Relaxed structures from a DFT study of Sb on In's site in InP (F-43m)

They can include metastable forms and reference structures, such as a clean host or a free molecule. Learned potentials proposed many of the starting structures, and made any amorphous part.

A periodic cell (In63P64Sb), relaxed in r2SCAN+rVV10:
128
Lattice="-11.7714 0 11.7714 0 11.7714 11.7714 -11.7714 11.7714 0" pbc="T T T"
In -2.914 2.89 0.048
In -5.922 2.974 2.949
In -2.959 5.897 2.943
In -8.839 11.772 2.935
In -3.066 0.02 3.047
In -0.034 2.96 2.966
P -4.43 4.429 4.416
P -7.373 7.381 4.401
P -10.335 10.308 4.396
P -13.274 13.252 4.431
In -8.827 2.974 5.855
In -2.958 2.969 5.902
In -5.898 5.916 5.876
In -8.856 8.843 5.87
In -17.66 11.769 5.89
In -11.791 11.777 5.888
In -5.875 11.755 5.901
In -8.829 14.695 5.889
In -11.774 17.634 5.876
P -7.357 4.429 7.345
P -10.312 7.357 7.349
P -4.422 7.377 7.352
P -13.252 10.292 7.357
P -7.38 10.298 7.356
P -16.192 13.248 7.353
P -10.317 13.243 7.362
P -13.255 16.203 7.37
In -8.729 0.022 8.713
In -5.87 2.97 8.816
In -8.831 5.897 8.815
In -2.939 5.928 8.835
In -11.779 8.825 8.829
In -5.907 8.831 8.827
In -14.724 11.772 8.822
In -8.843 11.774 8.832
In -11.785 14.722 8.832
In -5.872 14.688 8.841
In -8.822 17.633 8.823
In -11.728 2.889 8.863
In -2.911 11.722 8.867
P -10.295 4.423 10.296
P -13.245 7.346 10.3
P -7.361 7.347 10.305
P -16.188 10.292 10.294
P -10.305 10.291 10.302
P -4.439 10.29 10.313
P -13.249 13.236 10.298
P -7.371 13.241 10.309
P -19.113 13.253 10.273
P -16.175 16.204 10.292
P -10.314 16.191 10.305
P -13.242 19.176 10.306
In -8.807 2.961 11.741
In -11.772 5.885 11.773
In -14.717 8.825 11.767
In -8.832 8.822 11.774
In -3.013 8.797 11.802
In -17.657 11.777 11.755
In -11.776 11.768 11.77
In -5.904 11.771 11.783
In -14.714 14.722 11.762
In -8.843 14.72 11.776
In -17.672 17.632 11.773
In -5.863 17.619 11.77
In -11.783 17.682 11.766
Sb -11.684 23.344 11.868
P -13.25 4.422 13.25
P -10.299 7.344 13.247
P -16.197 7.357 13.235
P -19.148 10.309 13.212
P -13.244 10.29 13.241
P -16.183 13.243 13.23
P -10.302 13.233 13.245
P -19.127 16.163 13.248
P -13.242 16.19 13.235
P -7.387 16.209 13.244
P -10.332 19.194 13.216
P -7.361 10.286 13.252
P -4.454 13.25 13.268
P -22.054 13.327 13.261
P -16.223 19.078 13.263
P -13.482 22.01 13.407
In -17.675 8.844 14.691
In -11.772 8.822 14.714
In -14.712 11.774 14.704
In -8.828 11.768 14.72
In -17.657 14.694 14.718
In -11.771 14.72 14.706
In -20.607 17.631 14.711
In -14.725 17.632 14.727
In -8.862 17.715 14.686
In -17.67 20.578 14.725
In -11.846 20.594 14.739
P -13.242 7.347 16.185
P -16.189 10.3 16.168
P -10.295 10.285 16.187
P -19.125 13.218 16.193
P -13.238 13.241 16.178
P -7.359 13.243 16.189
P -16.183 16.148 16.203
P -22.072 16.164 16.191
P -10.303 16.209 16.161
P -19.133 19.089 16.186
P -13.257 19.081 16.222
P -16.238 22.03 16.244
In -14.718 8.832 17.641
In -11.763 11.771 17.644
In -14.706 14.686 17.677
In -17.655 17.631 17.664
In -11.778 17.617 17.685
In -20.595 20.577 17.65
In -14.723 20.573 17.677
P -13.233 10.292 19.111
P -10.279 13.25 19.095
P -19.118 16.15 19.136
P -22.058 19.081 19.1
P -16.173 19.079 19.147
P -19.077 22.03 19.084
P -16.156 13.204 19.164
P -13.225 16.124 19.17
In -11.746 8.801 20.541
In -14.701 17.614 20.618
In -17.643 20.573 20.597
P -21.913 22.017 21.846
P -16.15 16.125 22.094
P -19.099 19.083 22.063
P -13.164 13.157 22.156
In -20.58 20.595 23.476

A periodic cell (In26P27Sb, charge +2), relaxed in HSE06:
54
Lattice="-8.8286 0 8.8286 0 8.8286 8.8286 -8.8286 8.8286 0" pbc="T T T"
In -2.974 2.979 0.052
In -5.864 5.863 0.06
In -2.96 0.054 2.963
In -5.877 2.939 2.95
In -0.049 2.973 2.97
In -8.767 5.862 2.967
In -2.946 5.874 2.951
In -5.859 8.772 2.972
P -4.414 4.405 4.416
P -7.357 7.357 4.438
P -10.289 10.293 4.432
In -5.865 0.056 5.866
In -2.948 2.943 5.88
In -8.78 2.972 5.859
In -11.766 5.906 5.889
In -5.878 5.876 5.883
In -0.057 5.866 5.863
In -8.828 8.83 5.907
In -2.974 8.779 5.856
In -5.9 11.771 5.898
P -7.365 4.429 7.363
P -10.3 7.358 7.358
P -4.432 7.36 7.36
P -13.224 10.293 7.367
P -7.357 10.298 7.359
P -10.296 13.219 7.361
Sb -8.825 0.011 8.825
In -5.863 2.97 8.775
In -8.828 5.912 8.828
In -2.963 5.867 8.774
In -11.753 8.829 8.832
In -5.904 8.831 8.828
In -8.828 11.756 8.828
P -10.291 4.43 10.294
P -13.22 7.356 10.303
P -7.357 7.359 10.3
P -16.193 10.283 10.295
P -10.298 10.298 10.298
P -4.427 10.291 10.292
P -13.24 13.247 10.308
P -7.357 13.215 10.301
P -10.275 16.197 10.283
In -5.889 5.904 11.765
In -8.83 8.831 11.751
In -11.761 11.769 11.755
P -10.299 7.362 13.224
P -13.246 10.32 13.241
P -7.366 10.293 13.227
P -10.313 13.249 13.237
P -16.173 13.252 13.247
P -13.242 16.188 13.243
P -10.295 10.287 16.197
P -13.248 13.253 16.172
P -16.202 16.193 16.206

A periodic cell (In26P27Sb, charge +1, net moment 1 μB), relaxed in HSE06:
54
Lattice="-8.8286 0 8.8286 0 8.8286 8.8286 -8.8286 8.8286 0" pbc="T T T"
In -2.948 2.951 0.047
In -5.895 2.975 2.933
In -5.879 8.809 2.95
In -2.995 0.041 2.991
In -0.043 2.963 2.958
In -8.827 5.872 2.97
P -4.415 4.423 4.413
P -7.367 7.363 4.417
P -10.306 10.304 4.431
In -5.837 0.041 5.834
In -8.782 2.951 5.88
In -2.938 2.971 5.89
In -11.764 5.887 5.893
In -5.885 5.898 5.877
In -8.831 8.838 5.894
In -2.942 8.798 5.886
In -5.887 11.765 5.89
P -7.358 4.433 7.359
P -10.301 7.36 7.356
P -4.423 7.36 7.364
P -13.226 10.304 7.351
P -7.36 10.303 7.36
P -10.291 13.259 7.366
In -5.87 2.964 8.784
In -14.686 5.871 8.83
In -8.829 5.907 8.828
In -2.978 5.868 8.818
In -11.763 8.837 8.826
In -5.897 8.837 8.83
In -8.83 11.775 8.827
Sb -8.81 17.588 8.848
P -10.298 4.433 10.3
P -13.24 7.363 10.291
P -7.355 7.359 10.302
P -16.192 10.323 10.292
P -10.297 10.303 10.297
P -4.434 10.304 10.306
P -13.253 13.224 10.309
P -7.369 13.263 10.288
P -10.394 16.162 10.379
In -11.78 5.898 11.772
In -5.893 5.889 11.764
In -8.827 8.837 11.76
In -11.767 11.765 11.77
P -10.292 7.359 13.234
P -7.35 10.304 13.223
P -16.177 13.224 13.233
P -13.241 16.162 13.244
P -13.236 10.291 13.25
P -10.302 13.219 13.261
In -8.839 5.869 14.681
P -16.105 16.163 16.094
P -10.269 10.288 16.217
P -13.224 13.219 16.183

A periodic cell (In26P27Sb), relaxed in HSE06:
54
Lattice="-8.8286 0 8.8286 0 8.8286 8.8286 -8.8286 8.8286 0" pbc="T T T"
In -2.881 2.85 0.038
Sb -8.641 8.548 0.189
In -0.041 2.971 2.949
P -4.452 4.449 4.375
P -7.411 7.381 4.375
P -10.348 10.327 4.41
In -5.933 5.919 5.839
In -8.795 2.852 5.948
In -2.958 3.016 5.869
In -2.882 8.763 5.949
In -8.866 8.854 5.866
In -5.864 11.742 5.888
P -7.371 4.428 7.34
P -10.32 7.359 7.337
P -13.245 10.329 7.31
P -7.385 10.305 7.347
P -10.314 13.302 7.346
P -4.455 7.34 7.357
In -5.878 2.975 8.784
In -8.849 5.897 8.81
In -5.918 8.832 8.818
In -11.79 8.855 8.791
In -8.857 11.801 8.8
In -3.018 5.868 8.85
P -13.282 7.381 10.246
P -7.418 13.333 10.24
P -10.317 4.426 10.289
P -7.366 7.339 10.293
P -10.311 10.307 10.274
P -4.478 10.321 10.3
P -16.17 10.396 10.308
P -13.259 13.189 10.32
P -10.551 16.156 10.437
In -11.816 5.92 11.724
In -8.842 8.832 11.739
In -5.952 11.861 11.707
In -5.901 5.863 11.761
In -14.718 8.855 11.767
In -3.071 8.873 11.835
In -11.771 11.743 11.795
In -8.931 14.719 11.786
P -10.301 7.34 13.205
P -7.361 10.322 13.18
P -16.169 13.188 13.232
P -13.248 16.123 13.244
P -13.194 10.239 13.293
P -10.281 13.156 13.302
In -8.808 5.87 14.645
In -5.825 8.878 14.589
In -11.768 14.669 14.718
P -16.048 16.16 15.944
P -13.183 13.154 16.205
P -10.141 10.109 16.346
In -14.698 14.716 17.557

A periodic cell (In26P27Sb, charge -2), relaxed in HSE06:
54
Lattice="-8.8286 0 8.8286 0 8.8286 8.8286 -8.8286 8.8286 0" pbc="T T T"
Sb -9.374 8.831 0.59
In -2.617 0.251 2.601
P -4.412 4.428 4.384
P -7.384 7.338 4.365
P -10.261 10.371 4.43
In -2.948 2.966 5.887
In -5.901 5.889 5.855
In -8.835 8.828 5.855
In -2.918 8.817 5.903
P -7.351 4.39 7.336
P -10.303 7.338 7.315
P -13.255 10.263 7.276
P -7.342 10.288 7.328
P -10.243 13.267 7.292
P -4.406 7.321 7.353
In -8.821 5.891 8.801
In -5.877 8.818 8.816
In -11.766 8.852 8.778
In -14.751 11.661 8.768
In -8.819 11.784 8.797
In -11.767 14.62 8.801
P -4.453 10.362 10.249
P -13.314 13.11 10.234
P -7.323 13.273 10.228
P -10.302 4.43 10.282
P -7.331 7.331 10.291
P -13.252 7.373 10.254
P -16.274 10.299 10.275
P -10.284 10.297 10.271
P -11.085 15.442 11.028
In -11.771 5.925 11.74
In -14.739 8.841 11.73
In -8.851 14.634 11.735
In -8.79 3.017 11.79
In -8.799 8.844 11.752
In -11.761 11.793 11.759
In -5.92 11.792 11.754
In -14.582 14.738 11.76
P -13.1 16.303 13.088
P -10.277 7.361 13.23
P -13.238 10.275 13.238
P -7.298 10.258 13.243
P -16.129 13.308 13.227
P -10.238 13.108 13.322
In -11.779 14.736 14.575
In -14.662 17.457 14.647
In -14.703 11.791 14.69
In -17.532 14.821 14.742
In -8.786 11.641 14.76
P -13.241 13.304 16.125
P -16.256 16.394 16.229
P -10.285 10.253 16.288
In -14.769 14.825 17.515
In -11.805 11.828 17.604

A periodic cell (In26P27Sb, charge -4), relaxed in HSE06:
54
Lattice="-8.8286 0 8.8286 0 8.8286 8.8286 -8.8286 8.8286 0" pbc="T T T"
In -2.338 0.441 2.327
In -5.889 3.005 2.885
P -7.367 7.368 4.332
P -4.406 4.463 4.385
P -10.234 10.418 4.379
In -8.836 8.827 5.798
In -2.908 3.011 5.872
In -5.895 5.96 5.865
P -7.316 4.393 7.304
P -10.303 7.336 7.294
P -4.357 7.363 7.343
P -13.228 10.307 7.265
P -7.353 10.258 7.34
P -10.309 13.293 7.383
In -8.786 5.891 8.766
In -11.771 8.848 8.762
In -5.814 8.825 8.821
In -14.725 11.693 8.834
In -8.808 11.796 8.792
In -11.646 14.936 9.032
Sb -9.411 16.74 9.373
P -16.32 10.199 10.084
P -13.255 7.378 10.248
P -4.391 10.415 10.218
P -13.246 13.195 10.216
P -10.275 4.436 10.258
P -7.312 7.334 10.287
P -10.284 10.288 10.271
P -7.389 13.291 10.285
In -9.057 14.933 11.61
P -11.639 15.772 11.6
In -11.752 5.937 11.728
In -14.791 8.924 11.658
In -17.535 11.769 11.665
In -8.78 8.845 11.756
In -11.77 11.806 11.757
In -14.705 14.611 11.774
P -10.268 7.373 13.237
P -13.222 10.26 13.21
P -7.277 10.302 13.212
P -10.215 13.187 13.23
P -13.237 16.053 13.215
P -16.204 13.213 13.255
In -14.699 11.735 14.685
In -8.834 11.689 14.712
In -11.783 14.611 14.676
In -14.677 17.54 14.668
In -11.677 8.916 14.774
In -17.595 14.759 14.77
P -13.259 13.212 16.184
P -16.244 16.342 16.225
P -10.09 10.184 16.304
In -11.676 11.761 17.515
In -14.782 14.758 17.568

A periodic cell (In26P27Sb, charge -3, net moment 1 μB), relaxed in HSE06:
54
Lattice="-8.8286 0 8.8286 0 8.8286 8.8286 -8.8286 8.8286 0" pbc="T T T"
In -2.353 0.462 2.426
In -5.907 3.012 2.91
P -7.369 7.359 4.314
P -4.405 4.471 4.381
P -10.202 10.445 4.42
In -8.816 8.818 5.81
In -2.937 3.01 5.883
In -5.902 5.949 5.859
P -7.318 4.391 7.317
P -10.296 7.333 7.292
P -13.237 10.294 7.275
P -7.342 10.262 7.348
P -4.367 7.34 7.355
P -10.3 13.287 7.368
In -8.791 5.887 8.776
In -11.764 8.845 8.762
In -5.82 8.815 8.829
In -14.716 11.694 8.831
In -8.812 11.79 8.789
In -11.617 14.889 8.998
Sb -9.467 16.938 9.282
P -16.308 10.192 10.083
P -13.259 7.375 10.239
P -13.24 13.201 10.214
P -10.278 4.423 10.262
P -7.312 7.326 10.297
P -10.286 10.295 10.27
P -4.408 10.397 10.257
P -7.375 13.301 10.26
In -9.01 14.876 11.592
P -11.542 15.729 11.563
In -11.75 5.94 11.719
In -14.78 8.914 11.656
In -17.524 11.773 11.663
In -8.793 8.838 11.752
In -11.768 11.808 11.757
In -14.695 14.613 11.783
P -10.274 7.367 13.242
P -13.233 10.267 13.203
P -7.295 10.287 13.22
P -10.21 13.17 13.249
P -13.186 16.081 13.17
P -16.202 13.221 13.258
In -11.727 8.878 14.748
In -14.701 11.738 14.685
In -8.811 11.675 14.74
In -11.774 14.616 14.673
In -14.674 17.534 14.662
In -17.594 14.768 14.769
P -13.261 13.22 16.181
P -16.27 16.376 16.23
P -10.166 10.165 16.292
In -14.779 14.783 17.542
In -11.713 11.761 17.553

A periodic cell (In26P27Sb, charge -1, net moment 1 μB), relaxed in HSE06:
54
Lattice="-8.8286 0 8.8286 0 8.8286 8.8286 -8.8286 8.8286 0" pbc="T T T"
Sb -8.423 8.249 0.398
P -4.455 4.459 4.376
P -7.402 7.381 4.394
P -10.353 10.332 4.398
In -2.962 3.02 5.865
In -5.927 5.927 5.863
In -8.872 8.858 5.862
P -7.393 4.423 7.317
P -10.334 7.359 7.324
P -4.436 7.375 7.34
P -13.256 10.335 7.306
P -7.386 10.317 7.334
P -10.317 13.311 7.344
In -5.926 2.961 8.778
In -8.856 5.893 8.802
In -3.024 5.891 8.848
In -5.912 8.847 8.813
In -11.795 8.858 8.788
In -8.859 11.803 8.8
P -7.41 13.313 10.248
P -10.338 4.422 10.266
P -13.261 7.379 10.258
P -7.38 7.356 10.281
P -16.171 10.348 10.31
P -10.324 10.317 10.275
P -4.462 10.352 10.267
P -13.283 13.191 10.294
P -10.545 16.117 10.476
In -8.878 2.956 11.73
In -11.792 5.925 11.734
In -5.916 5.868 11.746
In -8.846 8.847 11.75
In -5.947 11.842 11.711
In -14.716 8.848 11.77
In -3.073 8.889 11.799
In -11.793 11.764 11.793
In -8.905 14.715 11.795
P -10.316 7.374 13.226
P -7.392 10.354 13.199
P -16.195 13.189 13.207
P -13.271 16.154 13.218
P -13.202 10.243 13.284
P -10.294 13.175 13.288
In -8.81 5.89 14.64
In -5.857 8.893 14.587
In -14.693 11.762 14.695
In -11.796 14.682 14.69
In -11.665 8.872 14.823
In -8.901 11.671 14.807
P -16 16.113 15.945
P -13.195 13.172 16.191
P -10.077 10.088 16.414
In -11.681 11.67 17.588
In -14.686 14.708 17.584

A periodic cell (In26P27Sb, charge +2), relaxed in DD-RSH-CAM:
54
Lattice="-8.8286 0 8.8286 0 8.8286 8.8286 -8.8286 8.8286 0" pbc="T T T"
In -2.974 2.979 0.052
In -5.864 5.863 0.06
In -2.96 0.054 2.963
In -5.877 2.939 2.95
In -0.049 2.973 2.97
In -8.767 5.862 2.967
In -2.946 5.874 2.951
In -5.859 8.772 2.972
P -4.414 4.405 4.416
P -7.357 7.357 4.438
P -10.289 10.293 4.432
In -5.865 0.056 5.866
In -2.948 2.943 5.88
In -8.78 2.972 5.859
In -11.766 5.906 5.889
In -5.878 5.876 5.883
In -0.057 5.866 5.863
In -8.828 8.83 5.907
In -2.974 8.779 5.856
In -5.9 11.771 5.898
P -7.365 4.429 7.363
P -10.3 7.358 7.358
P -4.432 7.36 7.36
P -13.224 10.293 7.367
P -7.357 10.298 7.359
P -10.296 13.219 7.361
Sb -8.825 0.011 8.825
In -5.863 2.97 8.775
In -8.828 5.912 8.828
In -2.963 5.867 8.774
In -11.753 8.829 8.832
In -5.904 8.831 8.828
In -8.828 11.756 8.828
P -10.291 4.43 10.294
P -13.22 7.356 10.303
P -7.357 7.359 10.3
P -16.193 10.283 10.295
P -10.298 10.298 10.298
P -4.427 10.291 10.292
P -13.24 13.247 10.308
P -7.357 13.215 10.301
P -10.275 16.197 10.283
In -5.889 5.904 11.765
In -8.83 8.831 11.751
In -11.761 11.769 11.755
P -10.299 7.362 13.224
P -13.246 10.32 13.241
P -7.366 10.293 13.227
P -10.313 13.249 13.237
P -16.173 13.252 13.247
P -13.242 16.188 13.243
P -10.295 10.287 16.197
P -13.248 13.253 16.172
P -16.202 16.193 16.206

A periodic cell (In26P27Sb, charge +1, net moment 1 μB), relaxed in DD-RSH-CAM:
54
Lattice="-8.8286 0 8.8286 0 8.8286 8.8286 -8.8286 8.8286 0" pbc="T T T"
In -2.946 2.949 0.046
In -5.896 2.975 2.933
In -5.881 8.81 2.948
In -2.995 0.041 2.991
In -0.043 2.962 2.957
In -8.828 5.874 2.969
P -4.415 4.422 4.413
P -7.367 7.363 4.416
P -10.306 10.304 4.431
In -5.837 0.041 5.834
In -8.782 2.949 5.882
In -2.937 2.971 5.891
In -11.763 5.886 5.894
In -5.885 5.898 5.877
In -8.831 8.837 5.895
In -2.94 8.799 5.888
In -5.887 11.765 5.89
P -7.358 4.433 7.359
P -10.301 7.36 7.356
P -4.423 7.36 7.364
P -13.225 10.304 7.352
P -7.36 10.303 7.36
P -10.291 13.26 7.367
In -5.872 2.962 8.785
In -14.687 5.873 8.829
In -8.829 5.907 8.828
In -2.977 5.869 8.819
In -11.762 8.837 8.826
In -5.898 8.836 8.83
In -8.83 11.775 8.827
Sb -8.808 17.584 8.849
P -10.298 4.434 10.3
P -13.241 7.363 10.29
P -7.355 7.359 10.302
P -16.197 10.319 10.287
P -10.298 10.303 10.297
P -4.434 10.305 10.306
P -13.254 13.224 10.309
P -7.37 13.265 10.287
P -10.391 16.167 10.376
In -11.781 5.898 11.772
In -5.893 5.889 11.764
In -8.828 8.836 11.76
In -11.767 11.765 11.77
P -10.292 7.359 13.234
P -7.351 10.304 13.223
P -16.177 13.224 13.232
P -13.241 16.161 13.244
P -13.235 10.29 13.25
P -10.301 13.219 13.262
In -8.838 5.87 14.682
P -16.108 16.168 16.097
P -10.263 10.282 16.223
P -13.223 13.218 16.184

A periodic cell (In26P27Sb), relaxed in DD-RSH-CAM:
54
Lattice="-8.8286 0 8.8286 0 8.8286 8.8286 -8.8286 8.8286 0" pbc="T T T"
In -2.875 2.844 0.036
Sb -8.631 8.535 0.199
In -0.043 2.971 2.947
P -4.451 4.449 4.376
P -7.412 7.383 4.372
P -10.348 10.327 4.41
In -5.934 5.919 5.837
In -2.957 3.017 5.87
In -8.866 8.854 5.866
In -5.861 11.741 5.888
In -8.797 2.845 5.954
In -2.877 8.765 5.954
P -7.372 4.429 7.338
P -10.321 7.359 7.337
P -13.245 10.329 7.31
P -7.384 10.306 7.347
P -10.312 13.306 7.347
P -4.456 7.34 7.355
In -5.88 2.976 8.783
In -8.849 5.897 8.81
In -3.019 5.869 8.85
In -5.918 8.832 8.818
In -11.79 8.855 8.791
In -8.857 11.801 8.801
P -13.285 7.383 10.244
P -7.42 13.338 10.238
P -10.319 4.427 10.287
P -7.366 7.339 10.293
P -10.311 10.308 10.274
P -4.48 10.325 10.298
P -16.176 10.394 10.302
P -13.258 13.187 10.321
P -10.55 16.163 10.432
In -11.819 5.92 11.723
In -8.842 8.832 11.74
In -5.955 11.865 11.704
In -5.901 5.861 11.76
In -14.72 8.858 11.764
In -3.075 8.876 11.836
In -11.771 11.742 11.797
In -8.934 14.721 11.784
P -10.303 7.34 13.205
P -7.363 10.325 13.178
P -16.169 13.186 13.232
P -13.248 16.121 13.244
P -13.192 10.236 13.295
P -10.277 13.154 13.305
In -8.808 5.871 14.644
In -5.825 8.882 14.586
In -11.767 14.667 14.719
P -16.052 16.168 15.944
P -13.18 13.152 16.209
P -10.128 10.095 16.36
In -14.699 14.718 17.554

A periodic cell (In26P27Sb, charge -2), relaxed in DD-RSH-CAM:
54
Lattice="-8.8286 0 8.8286 0 8.8286 8.8286 -8.8286 8.8286 0" pbc="T T T"
Sb -9.374 8.807 0.593
In -2.621 0.256 2.605
P -4.412 4.429 4.384
P -7.385 7.339 4.361
P -10.262 10.373 4.434
In -2.95 2.967 5.89
In -5.901 5.89 5.854
In -8.835 8.826 5.856
In -2.915 8.819 5.905
P -7.351 4.391 7.336
P -10.306 7.335 7.314
P -13.258 10.26 7.272
P -7.341 10.288 7.327
P -10.237 13.269 7.288
P -4.405 7.322 7.353
In -8.822 5.891 8.802
In -5.878 8.816 8.817
In -11.767 8.852 8.778
In -14.754 11.656 8.765
In -8.819 11.783 8.798
In -11.761 14.621 8.799
P -4.458 10.365 10.249
P -13.314 13.11 10.229
P -7.32 13.277 10.223
P -10.302 4.428 10.281
P -7.33 7.329 10.294
P -13.254 7.373 10.253
P -16.282 10.289 10.265
P -10.286 10.298 10.273
P -11.094 15.441 11.035
In -11.77 5.925 11.739
In -14.74 8.844 11.727
In -8.85 14.636 11.729
In -8.787 3.013 11.788
In -8.798 8.844 11.752
In -11.76 11.797 11.76
In -5.923 11.794 11.756
In -14.576 14.739 11.761
P -13.095 16.314 13.083
P -10.275 7.36 13.231
P -13.237 10.275 13.237
P -7.295 10.255 13.246
P -16.129 13.311 13.225
P -10.232 13.108 13.324
In -11.78 14.736 14.57
In -14.702 11.792 14.69
In -17.525 14.828 14.745
In -14.666 17.451 14.65
In -8.784 11.635 14.764
P -13.24 13.306 16.126
P -16.27 16.413 16.243
P -10.275 10.24 16.297
In -14.773 14.832 17.508
In -11.802 11.823 17.601

A periodic cell (In26P27Sb, charge -4), relaxed in DD-RSH-CAM:
54
Lattice="-8.8286 0 8.8286 0 8.8286 8.8286 -8.8286 8.8286 0" pbc="T T T"
In -2.338 0.446 2.327
In -5.892 3.008 2.887
P -7.366 7.366 4.325
P -4.407 4.467 4.386
P -10.235 10.421 4.383
In -8.835 8.823 5.797
In -2.91 3.014 5.875
In -5.897 5.962 5.866
P -7.315 4.391 7.304
P -10.305 7.334 7.293
P -4.351 7.362 7.342
P -13.229 10.308 7.265
P -7.353 10.256 7.341
P -10.31 13.298 7.386
In -8.785 5.889 8.766
In -11.773 8.847 8.762
In -5.812 8.822 8.82
In -14.729 11.688 8.836
In -8.808 11.796 8.792
In -11.645 14.933 9.033
Sb -9.406 16.737 9.368
P -16.338 10.187 10.066
P -13.259 7.379 10.248
P -4.394 10.418 10.219
P -13.247 13.195 10.212
P -10.275 4.433 10.258
P -7.311 7.333 10.289
P -10.285 10.29 10.272
P -7.392 13.296 10.286
In -9.058 14.93 11.61
P -11.637 15.769 11.598
In -11.751 5.938 11.727
In -14.798 8.93 11.651
In -17.532 11.764 11.662
In -8.781 8.845 11.758
In -11.77 11.807 11.759
In -14.701 14.612 11.775
P -10.268 7.374 13.241
P -13.221 10.255 13.209
P -7.277 10.302 13.214
P -10.209 13.187 13.231
P -13.23 16.065 13.209
P -16.206 13.214 13.255
In -14.697 11.733 14.685
In -8.834 11.684 14.717
In -11.784 14.611 14.671
In -14.676 17.541 14.668
In -11.669 8.922 14.78
In -17.592 14.763 14.775
P -13.259 13.213 16.186
P -16.251 16.358 16.232
P -10.071 10.172 16.321
In -11.672 11.755 17.512
In -14.786 14.762 17.564

A periodic cell (In26P27Sb, charge -3, net moment 1 μB), relaxed in DD-RSH-CAM:
54
Lattice="-8.8286 0 8.8286 0 8.8286 8.8286 -8.8286 8.8286 0" pbc="T T T"
In -2.353 0.465 2.431
In -5.909 3.015 2.912
P -7.368 7.359 4.308
P -4.406 4.474 4.381
P -10.201 10.45 4.426
In -8.816 8.814 5.808
In -2.939 3.013 5.886
In -5.904 5.952 5.86
P -7.316 4.39 7.317
P -10.298 7.332 7.292
P -13.239 10.294 7.274
P -7.342 10.258 7.348
P -4.362 7.337 7.355
P -10.3 13.289 7.37
In -8.791 5.886 8.776
In -11.765 8.845 8.763
In -5.818 8.812 8.829
In -14.72 11.689 8.832
In -8.812 11.789 8.789
In -11.615 14.887 9
Sb -9.465 16.93 9.279
P -16.324 10.18 10.065
P -13.262 7.376 10.239
P -13.241 13.201 10.209
P -10.278 4.419 10.262
P -7.312 7.325 10.299
P -10.287 10.296 10.272
P -4.411 10.397 10.26
P -7.375 13.304 10.258
In -14.786 8.92 11.649
In -9.01 14.876 11.588
P -11.542 15.725 11.565
In -11.749 5.941 11.718
In -17.519 11.768 11.659
In -8.793 8.838 11.753
In -11.769 11.811 11.757
In -14.692 14.614 11.785
P -10.274 7.368 13.244
P -13.231 10.262 13.202
P -7.294 10.287 13.221
P -10.204 13.172 13.248
P -13.181 16.092 13.166
P -16.204 13.222 13.259
In -14.7 11.736 14.684
In -8.81 11.672 14.743
In -11.774 14.617 14.669
In -14.675 17.534 14.663
In -11.722 8.882 14.754
In -17.593 14.771 14.773
P -13.262 13.22 16.182
P -16.278 16.39 16.238
P -10.15 10.158 16.304
In -14.782 14.788 17.538
In -11.711 11.756 17.551

A periodic cell (In26P27Sb, charge -1, net moment 1 μB), relaxed in DD-RSH-CAM:
54
Lattice="-8.8286 0 8.8286 0 8.8286 8.8286 -8.8286 8.8286 0" pbc="T T T"
Sb -8.418 8.239 0.403
P -4.455 4.458 4.376
P -7.404 7.383 4.393
P -10.353 10.333 4.399
In -2.96 3.022 5.867
In -5.927 5.928 5.861
In -8.872 8.858 5.863
P -7.396 4.423 7.313
P -10.335 7.358 7.324
P -4.435 7.378 7.337
P -13.255 10.336 7.307
P -7.385 10.318 7.333
P -10.315 13.314 7.346
In -5.929 2.961 8.775
In -8.857 5.892 8.802
In -3.026 5.893 8.847
In -5.911 8.847 8.813
In -11.794 8.857 8.788
In -8.859 11.802 8.8
P -7.413 13.317 10.246
P -10.342 4.422 10.263
P -13.263 7.38 10.257
P -7.38 7.356 10.281
P -16.179 10.344 10.302
P -10.325 10.318 10.276
P -4.462 10.358 10.263
P -13.284 13.189 10.293
P -10.544 16.125 10.471
In -8.881 2.956 11.727
In -11.794 5.926 11.733
In -5.916 5.866 11.745
In -5.95 11.845 11.709
In -14.719 8.849 11.766
In -8.846 8.847 11.751
In -3.077 8.894 11.799
In -11.793 11.764 11.796
In -8.907 14.717 11.793
P -10.32 7.377 13.227
P -7.396 10.36 13.199
P -16.196 13.186 13.206
P -13.271 16.153 13.218
P -13.2 10.238 13.286
P -10.29 13.172 13.29
In -8.811 5.892 14.638
In -5.857 8.898 14.584
In -14.691 11.762 14.695
In -11.796 14.679 14.69
In -11.657 8.877 14.831
In -8.907 11.662 14.817
P -16.005 16.121 15.946
P -13.192 13.169 16.196
P -10.055 10.065 16.436
In -11.671 11.661 17.583
In -14.687 14.71 17.582

A periodic cell (In26P27Sb, charge +1, atomic moments summing to 0.5 μB), relaxed in r2SCAN+rVV10:
54
Lattice="-8.8286 0 8.8286 0 8.8286 8.8286 -8.8286 8.8286 0" pbc="T T T"
In -2.964 2.965 0.037
In -5.866 5.872 0.008
In -2.985 0.042 2.981
In -0.038 2.973 2.97
In -8.818 5.877 2.958
In -2.959 5.881 2.953
In -5.876 8.805 2.951
P -4.415 4.387 4.418
P -7.36 7.353 4.417
P -10.294 10.29 4.429
In -5.843 0.039 5.839
In -8.791 2.964 5.866
In -11.767 5.902 5.886
In -5.878 5.883 5.872
In -0.016 5.866 5.858
In -8.827 8.826 5.897
In -2.951 8.797 5.877
In -11.765 11.771 5.894
In -5.893 11.774 5.892
P -7.351 4.426 7.353
P -10.296 7.349 7.362
P -4.421 7.35 7.359
P -13.229 10.29 7.363
P -7.357 10.296 7.358
P -10.293 13.241 7.364
In -5.859 2.974 8.791
In -8.831 5.89 8.829
In -2.967 5.87 8.81
In -11.762 8.825 8.831
In -5.899 8.826 8.825
In -8.829 11.768 8.828
Sb -8.81 17.611 8.841
P -10.307 4.425 10.308
P -13.241 7.35 10.298
P -7.362 7.35 10.296
P -10.299 10.294 10.299
P -4.431 10.293 10.296
P -16.17 10.354 10.315
P -13.248 13.237 10.309
P -7.364 13.245 10.292
P -10.387 16.162 10.369
In -5.889 5.903 11.764
In -8.833 8.826 11.759
In -11.763 11.775 11.761
In -5.896 11.777 11.763
P -10.299 7.348 13.236
P -13.237 10.302 13.245
P -7.362 10.291 13.227
P -16.172 13.237 13.234
P -13.241 16.174 13.241
P -10.304 13.234 13.251
P -16.105 16.153 16.091
P -10.296 10.318 16.192
P -13.23 13.234 16.176
